Crystal record: NbZrTaS6 (P3m1)

This crystal was built from HfZrTiO6 (P3m1; itself made from HfO2 by substitution) by replacing Hf by Nb, then replacing Ti by Ta, then replacing O by S.

Method
PBE: plane-wave DFT (VASP), gave the structure

Computing times, on virtual CPUs of a shared server
Method | k-points | One run
PBE (VASP) | 9×9×3 | 3.3 min on 1 CPU
r2SCAN (VASP) | 9×9×3 | 4.7 min on 2 CPUs
One run is the wall time to compute the 9-atom cell from scratch, at fixed geometry with those k-points, plus any analysis of its bands, orbitals and charges, which differs between methods.

A machine-learned potential finds that this structure, once disturbed, distorts and gains at least 290 meV per atom. The density of states is a broadened average over interpolated bands, and can be 20% or more from the value at the Fermi level itself. The formation energy's elemental references include the S8 molecule.

Properties
Property | PBE
Formation energy (eV/atom) | −0.842
Volume per atom (Å³) | 18.05
Density of states at E_F (states/eV per atom) | 0.29

It has no band gap in PBE, and the states at the Fermi level are mainly S p and Nb d. The machine-learned potential SevenNet-0 has no result, as it relaxes the crystal to another structure.

Structure
The crystal is trigonal (P3m1). Its primitive cell in fractional coordinates:
a, b, c = 4.507, 4.507, 9.234 Å; α, β, γ = 90°, 90°, 120°
S 0 0 0.7007
S 0.6667 0.3333 0.9123
S 0.6667 0.3333 0.3741
S 0.3333 0.6667 0.6303
S 0.3333 0.6667 0.0849
S 0 0 0.2938
Ta 0.6667 0.3333 0.6331
Zr 0 0 0.003
Nb 0.3333 0.6667 0.3677